Relaxed structures: Ga5N2As3

One point defect at a time was put into Ga5N2As3: N vacancy; As vacancy (site 1 of 2); O interstitial. The perfect cell has 30 atoms. Its lattice was held, and the atoms relaxed.

Ga5N2As3 (C2), relaxed in r2SCAN+D3(BJ):
{"group": "C2", "cell": {"a": 11.4, "b": 5.159, "c": 8.114, "beta": 134.17}, "sites": [["As", "2a", 0, 0.3487, 0], ["As", "4c", 0.091, 0.8476, 0.783], ["Ga", "2b", 0, 0.5196, 0.5], ["Ga", "4c", 0.1392, 0.0964, 0.3495], ["Ga", "4c", 0.214, 0.6489, 0.1414], ["N", "4c", 0.1958, 0.348, 0.584]]}

A neutral N vacancy in Ga5N2As3 (C2), 30-atom cell, relaxed in r2SCAN:
29
Lattice="-5.7023 0 5.8218 5.7484 0 5.868 -5.7254 7.7719 -0.0231" pbc="T T T"
Ga -3.869 6.148 1.046
As -2.243 4.324 1.219
Ga -0.581 0.44 2.161
Ga -2.887 2.742 2.932
N -1.141 1.854 3.456
Ga -5.488 5.802 3.676
Ga 0.438 3.08 3.83
As 2.288 1.659 4.485
As -3.516 4.499 4.513
As -9.111 6.954 4.576
Ga -1.647 0.801 5.032
Ga -1.583 5.933 5.002
As -5.748 6.99 5.837
As -5.716 1.72 5.891
As 0.18 4.515 5.902
Ga -4.108 3.374 6.616
Ga 1.619 0.784 6.657
As -2.226 1.917 7.058
As -2.363 6.938 7.072
Ga -0.335 3.142 7.866
Ga -6.072 5.628 7.866
N 1.132 1.808 8.285
N -4.59 4.36 8.263
Ga -2.635 0.02 8.554
Ga -2.857 5.245 8.766
N -6.679 6.955 9.231
N -1.123 4.343 9.26
Ga 0.512 0.482 9.668
Ga -1.626 3.251 10.821

A neutral N vacancy in Ga5N2As3 (C2), 30-atom cell, relaxed in PBEsol:
29
Lattice="-5.6746 0 5.8112 5.7343 0 5.8709 -5.7045 7.7661 -0.0299" pbc="T T T"
Ga -3.873 6.171 1.074
As -2.251 4.326 1.213
Ga -0.556 0.418 2.173
Ga -2.868 2.728 2.927
N -1.129 1.848 3.45
Ga -5.458 5.816 3.629
Ga 0.435 3.073 3.82
As 2.291 1.659 4.482
As -3.498 4.503 4.493
As -9.072 6.934 4.572
Ga -1.635 0.803 5.029
Ga -1.564 5.93 4.998
As -5.713 6.973 5.817
As -5.695 1.706 5.887
As 0.207 4.511 5.896
Ga -4.097 3.383 6.598
Ga 1.617 0.797 6.657
As -2.22 1.919 7.058
As -2.355 6.932 7.071
Ga -0.317 3.14 7.861
Ga -6.044 5.623 7.857
N 1.136 1.807 8.287
N -4.57 4.354 8.253
Ga -2.62 0.013 8.556
Ga -2.839 5.224 8.756
N -1.1 4.345 9.243
N -6.641 6.951 9.216
Ga 0.524 0.48 9.66
Ga -1.6 3.262 10.807

A neutral N vacancy in Ga5N2As3 (C2), 30-atom cell, relaxed in r2SCAN+D3(BJ):
29
Lattice="-5.677 0 5.7967 5.7231 0 5.8429 -5.7001 7.7378 -0.0231" pbc="T T T"
Ga -3.853 6.122 1.038
As -2.235 4.302 1.212
Ga -0.557 0.416 2.168
Ga -2.871 2.725 2.92
N -1.133 1.844 3.442
Ga -5.463 5.794 3.65
Ga 0.435 3.066 3.814
As 2.28 1.65 4.463
As -3.505 4.483 4.486
As -9.071 6.922 4.552
Ga -1.641 0.799 5.014
Ga -1.581 5.91 4.981
As -5.721 6.957 5.812
As -5.691 1.701 5.876
As 0.18 4.497 5.877
Ga 1.614 0.783 6.629
Ga -4.095 3.364 6.581
As -2.22 1.914 7.03
As -2.35 6.911 7.044
Ga -0.33 3.131 7.833
Ga -6.047 5.604 7.831
N -4.572 4.34 8.228
N 1.126 1.801 8.252
Ga -2.631 0.018 8.515
Ga -2.844 5.218 8.725
N -1.113 4.329 9.22
N -6.654 6.926 9.188
Ga 0.506 0.481 9.628
Ga -1.614 3.236 10.774

A neutral As vacancy (site 1 of 2) in Ga5N2As3 (C2), 30-atom cell, relaxed in r2SCAN:
29
Lattice="-5.7023 0 5.8218 5.7484 0 5.868 -5.7254 7.7719 -0.0231" pbc="T T T"
Ga -4.1 5.919 0.813
As -2.264 4.378 1.214
Ga -0.366 0.523 2.063
N -4.603 6.974 2.453
Ga -2.769 2.729 2.949
N -0.928 1.821 3.487
Ga -5.368 5.631 3.826
Ga 0.705 3.087 3.922
As -9.145 6.997 4.548
As -3.431 4.39 4.593
Ga -1.572 0.762 5.042
Ga -1.627 5.953 5.024
As -5.897 1.828 5.779
As -5.563 7.075 5.816
As -0.003 4.368 5.893
Ga 1.8 1.033 6.559
Ga -4.188 3.341 6.634
As -2.247 7.045 7.097
As -2.32 1.827 7.154
Ga -6.05 5.672 7.814
Ga -0.387 3.089 7.971
N 1.153 1.84 8.301
N -4.567 4.399 8.256
Ga -8.485 7.684 8.506
Ga -2.819 5.307 8.725
N -6.798 6.968 9.221
N -1.146 4.357 9.286
Ga 0.465 0.532 9.644
Ga -2.101 3.133 10.762

A neutral As vacancy (site 1 of 2) in Ga5N2As3 (C2), 30-atom cell, relaxed in PBEsol:
29
Lattice="-5.6746 0 5.8112 5.7343 0 5.8709 -5.7045 7.7661 -0.0299" pbc="T T T"
Ga -4.085 5.918 0.814
As -2.249 4.369 1.207
Ga -0.357 0.517 2.067
N -4.593 6.964 2.453
Ga -2.744 2.713 2.947
N -0.912 1.819 3.484
Ga -5.356 5.623 3.815
Ga 0.698 3.072 3.921
As -9.1 6.989 4.532
As -3.409 4.39 4.58
Ga -1.552 0.76 5.04
Ga -1.613 5.965 5.02
As -5.877 1.821 5.767
As -5.511 7.069 5.809
As -0.005 4.359 5.894
Ga 1.812 1.076 6.53
Ga -4.176 3.346 6.623
As -2.308 1.831 7.146
As -2.244 7.051 7.094
Ga -6.013 5.672 7.809
Ga -0.371 3.083 7.977
N 1.167 1.843 8.293
N -4.544 4.39 8.256
Ga -8.448 7.678 8.492
Ga -2.803 5.292 8.712
N -6.756 6.969 9.204
N -1.14 4.346 9.284
Ga 0.477 0.53 9.625
Ga -2.097 3.12 10.744

A neutral As vacancy (site 1 of 2) in Ga5N2As3 (C2), 30-atom cell, relaxed in r2SCAN+D3(BJ):
29
Lattice="-5.677 0 5.7967 5.7231 0 5.8429 -5.7001 7.7378 -0.0231" pbc="T T T"
Ga -4.082 5.893 0.812
As -2.254 4.356 1.203
Ga -0.361 0.522 2.054
N -4.586 6.944 2.447
Ga -2.75 2.715 2.936
N -0.916 1.815 3.475
Ga -5.352 5.604 3.813
Ga 0.716 3.067 3.909
As -9.102 6.967 4.529
As -3.416 4.372 4.57
Ga -1.563 0.761 5.025
Ga -1.618 5.927 5.005
As -5.878 1.821 5.748
As -5.531 7.046 5.793
As -0.002 4.344 5.868
Ga 1.801 1.04 6.517
Ga -4.175 3.329 6.602
As -2.316 1.821 7.129
As -2.238 7.018 7.067
Ga -6.023 5.648 7.779
Ga -0.383 3.075 7.939
N -4.548 4.38 8.222
N 1.155 1.833 8.261
Ga -8.45 7.652 8.477
Ga -2.808 5.284 8.685
N -1.147 4.335 9.249
N -6.766 6.939 9.181
Ga 0.465 0.529 9.598
Ga -2.116 3.105 10.711

A neutral O interstitial in Ga5N2As3 (C2), 30-atom cell, relaxed in r2SCAN:
31
Lattice="-5.7023 0 5.8218 5.7484 0 5.868 -5.7254 7.7719 -0.0231" pbc="T T T"
Ga -4.127 5.969 0.807
As -2.276 4.474 1.27
Ga -0.406 0.561 2.048
N -4.708 6.981 2.395
Ga -2.848 2.73 2.862
Ga -2.885 7.664 3.049
N -1.1 1.853 3.412
Ga -5.511 5.71 3.729
Ga 0.409 3.118 3.81
O -2.851 5.77 4.152
As 2.29 1.796 4.546
As -3.76 4.258 4.53
As -9.137 7.036 4.564
Ga -1.618 0.825 5.034
Ga -1.329 6.23 5.08
As -5.689 1.886 5.797
As -0.033 4.387 5.842
As -5.702 7.015 5.798
Ga 1.655 0.812 6.629
Ga -4.024 3.364 6.759
As -2.26 7.063 7.138
As -2.301 1.717 7.173
Ga -0.457 3.087 7.884
Ga -6.081 5.764 7.869
N 1.147 1.872 8.209
N -4.616 4.44 8.283
Ga -2.893 5.343 8.765
N -1.206 4.399 9.227
N -6.598 7.134 9.214
Ga 0.551 0.623 9.606
Ga -1.654 3.381 10.867

A neutral O interstitial in Ga5N2As3 (C2), 30-atom cell, relaxed in PBEsol:
31
Lattice="-5.6746 0 5.8112 5.7343 0 5.8709 -5.7045 7.7661 -0.0299" pbc="T T T"
Ga -4.12 5.972 0.798
As -2.272 4.477 1.271
Ga -0.397 0.566 2.047
N -4.693 6.978 2.39
Ga -2.834 2.721 2.856
Ga -2.872 7.627 3.049
N -1.09 1.857 3.402
Ga -5.496 5.712 3.715
Ga 0.412 3.115 3.804
O -2.831 5.757 4.128
As 2.299 1.792 4.526
As -3.756 4.24 4.529
As -9.091 7.036 4.548
Ga -1.602 0.842 5.028
Ga -7.367 3.389 4.989
Ga -1.311 6.227 5.08
As -5.655 1.885 5.78
As -0.028 4.371 5.843
As -5.674 7.009 5.787
Ga 1.655 0.828 6.617
Ga -3.991 3.364 6.765
As -2.251 7.062 7.135
As -2.288 1.7 7.182
Ga -0.446 3.082 7.889
Ga -6.046 5.76 7.861
N 1.151 1.877 8.202
N -4.594 4.44 8.28
Ga -2.876 5.334 8.758
N -1.191 4.397 9.216
N -6.561 7.127 9.198
Ga 0.562 0.625 9.591

A neutral O interstitial in Ga5N2As3 (C2), 30-atom cell, relaxed in r2SCAN+D3(BJ):
31
Lattice="-5.677 0 5.7967 5.7231 0 5.8429 -5.7001 7.7378 -0.0231" pbc="T T T"
Ga -4.112 5.941 0.801
As -2.267 4.455 1.266
Ga -0.402 0.56 2.038
N -4.689 6.951 2.384
Ga -2.833 2.717 2.85
Ga -2.872 7.625 3.035
N -1.095 1.846 3.396
Ga -5.488 5.685 3.712
Ga 0.406 3.104 3.794
O -2.841 5.748 4.131
As 2.282 1.787 4.522
As -3.744 4.235 4.513
As -9.095 7.005 4.544
Ga -1.61 0.823 5.014
Ga -1.32 6.206 5.061
As -5.663 1.877 5.772
As -0.037 4.363 5.818
As -5.675 6.982 5.772
Ga 1.648 0.811 6.597
Ga -4.002 3.349 6.733
As -2.291 1.705 7.145
As -2.252 7.032 7.109
Ga -6.053 5.74 7.835
Ga -0.455 3.072 7.852
N 1.142 1.867 8.173
N -4.597 4.421 8.249
Ga -2.882 5.319 8.727
N -1.201 4.379 9.186
N -6.567 7.105 9.172
Ga 0.551 0.623 9.565
Ga -1.647 3.368 10.822
